Relaxed structures: SrY2F8

One point defect at a time was put into SrY2F8: F vacancy; F interstitial; Y interstitial. The perfect cell has 33 atoms. Its lattice was held, and the atoms relaxed.

SrY2F8 (P4/mmm), relaxed in PBEsol:
{"group": "P4/mmm", "cell": {"a": 5.356, "c": 5.822}, "sites": [["F", "8r", 0.2446, 0.2446, 0.2839], ["Sr", "1a", 0, 0, 0], ["Y", "2e", 0, 0.5, 0.5]]}

A neutral F vacancy in SrY2F8 (P4/mmm), 33-atom cell, spin-polarized, relaxed in PBEsol:
32
Lattice="-5.3564 -5.3564 0 0 -5.3564 5.8225 -5.3564 5.3564 5.8225" pbc="T T T"
F -6.616 -4.064 1.67
F -4.05 -1.327 1.672
F -1.316 -1.317 1.658
Y -5.381 -2.659 2.929
Y -0.014 -2.676 2.925
Y -2.673 -0.01 2.924
F -4.055 -4.057 4.082
F -4.038 -6.682 4.187
F -1.315 -4.053 4.19
F -6.676 -4.042 4.191
F -6.691 -1.281 4.18
F -4.054 -1.307 4.19
F -1.31 -1.311 4.184
F -4.05 1.306 4.161
Sr -5.345 -5.366 5.822
Sr -10.7 -0.01 5.822
Sr -5.38 0.02 5.821
F -6.675 -6.663 7.472
F -4.016 -4.054 7.462
F -9.416 -4.018 7.466
F -6.651 -4.048 7.456
F -9.415 -1.272 7.493
F -6.665 -1.32 7.472
F -4.051 -1.295 7.456
F -6.692 1.31 7.494
Y -8.041 -5.34 8.719
Y -5.34 -2.681 8.718
Y -8.015 -0.027 8.75
F -9.413 -4.052 9.98
F -6.669 -4.034 9.969
F -6.636 -1.337 10.002
F -4.035 -1.313 9.972

A neutral F vacancy in SrY2F8 (P4/mmm), 33-atom cell, spin-polarized, relaxed in r2SCAN:
32
Lattice="-5.3829 -5.3829 0 0 -5.3829 5.8543 -5.3829 5.3829 5.8543" pbc="T T T"
F -6.661 -4.081 1.677
F -4.07 -1.331 1.679
F -1.32 -1.321 1.666
Y -5.399 -2.681 2.943
Y -0.009 -2.69 2.937
Y -2.688 -0.008 2.935
F -4.073 -4.075 4.13
F -4.06 -6.711 4.203
F -6.707 -4.066 4.205
F -1.317 -4.071 4.206
F -6.72 -1.291 4.201
F -4.073 -1.313 4.205
F -1.318 -1.318 4.198
F -4.069 1.313 4.181
Sr -5.378 -5.394 5.855
Sr -10.757 -0.009 5.854
Sr -5.4 0.017 5.852
F -6.705 -6.699 7.519
F -6.688 -4.069 7.503
F -4.045 -4.075 7.507
F -9.459 -4.044 7.511
F -9.46 -1.285 7.531
F -6.697 -1.321 7.52
F -4.07 -1.302 7.503
F -6.717 1.317 7.534
Y -8.078 -5.371 8.771
Y -5.371 -2.692 8.769
Y -8.063 -0.017 8.795
F -9.457 -4.073 10.033
F -6.7 -4.055 10.025
F -4.059 -1.317 10.028
F -6.675 -1.337 10.056

A neutral F interstitial in SrY2F8 (P4/mmm), 33-atom cell, spin-polarized, relaxed in PBEsol:
34
Lattice="-5.3564 -5.3564 0 0 -5.3564 5.8225 -5.3564 5.3564 5.8225" pbc="T T T"
F -6.592 -4.028 1.643
F -4.014 -1.335 1.641
F -1.249 -1.322 1.62
F -3.996 -4.047 1.702
Y -2.613 -0.022 2.857
Y -5.308 -2.679 3.008
F -6.657 -4.105 4.119
F -3.938 -1.278 4.122
F -1.245 -1.326 4.149
F -3.998 -6.663 4.168
F -3.944 -4.083 4.174
F -1.238 -4.054 4.166
F -6.658 -1.277 4.181
F -3.988 1.298 4.157
F -5.293 -2.691 5.69
Sr -5.333 -5.305 5.836
Sr -5.267 -0.081 5.835
Sr -10.648 0.019 5.834
F -6.599 -6.656 7.531
F -6.639 -4.06 7.54
F -3.969 -4.075 7.489
F -9.351 -4.049 7.486
F -9.342 -1.312 7.472
F -6.618 -1.309 7.51
F -3.948 -1.295 7.545
F -6.604 1.293 7.472
Y -10.656 -2.679 8.726
Y -5.284 -2.689 8.726
Y -7.965 -0.015 8.739
Y -7.99 -5.334 8.778
F -9.341 -4.02 10.015
F -6.587 -4.042 10.034
F -6.604 -1.318 10.003
F -4.006 -1.307 10.032

A neutral Y interstitial in SrY2F8 (P4/mmm), 33-atom cell, spin-polarized, relaxed in PBEsol:
{"group": "C2", "cell": {"a": 13.892, "b": 7.575, "c": 9.554, "beta": 94.5}, "sites": [["F", "4c", 0.0055, 0.8327, 0.2442], ["F", "4c", 0.0218, 0.3186, 0.2495], ["F", "4c", 0.072, 0.5789, 0.9297], ["F", "4c", 0.073, 0.0651, 0.927], ["F", "4c", 0.0825, 0.0551, 0.4085], ["F", "4c", 0.1006, 0.6092, 0.3932], ["F", "4c", 0.1491, 0.8218, 0.095], ["F", "4c", 0.1545, 0.3202, 0.0881], ["F", "4c", 0.1689, 0.8392, 0.5691], ["F", "4c", 0.1753, 0.3132, 0.5428], ["F", "4c", 0.2292, 0.0858, 0.2622], ["F", "4c", 0.2368, 0.5525, 0.2623], ["Sr", "2b", 0, 0.3404, 0.5], ["Sr", "4c", 0.1693, 0.8136, 0.8347], ["Y", "2b", 0, 0.8019, 0.5], ["Y", "4c", 0.0807, 0.0745, 0.1623], ["Y", "4c", 0.0811, 0.5675, 0.1632], ["Y", "4c", 0.244, 0.5726, 0.507]]}

A neutral Y interstitial in SrY2F8 (P4/mmm), 33-atom cell, spin-polarized, relaxed in r2SCAN:
{"group": "C2", "cell": {"a": 13.966, "b": 7.613, "c": 9.603, "beta": 94.53}, "sites": [["F", "4c", 0.0053, 0.8319, 0.2428], ["F", "4c", 0.0222, 0.3192, 0.2491], ["F", "4c", 0.0718, 0.5792, 0.9297], ["F", "4c", 0.073, 0.065, 0.9273], ["F", "4c", 0.0808, 0.055, 0.4081], ["F", "4c", 0.1008, 0.6089, 0.3914], ["F", "4c", 0.1493, 0.8222, 0.095], ["F", "4c", 0.1543, 0.32, 0.0877], ["F", "4c", 0.169, 0.8406, 0.5689], ["F", "4c", 0.1752, 0.3116, 0.5413], ["F", "4c", 0.2283, 0.0868, 0.2627], ["F", "4c", 0.2369, 0.5528, 0.2615], ["Sr", "2b", 0, 0.3409, 0.5], ["Sr", "4c", 0.1696, 0.8137, 0.8348], ["Y", "2b", 0, 0.7999, 0.5], ["Y", "4c", 0.0802, 0.0743, 0.1628], ["Y", "4c", 0.0814, 0.5677, 0.1626], ["Y", "4c", 0.2429, 0.5724, 0.5073]]}
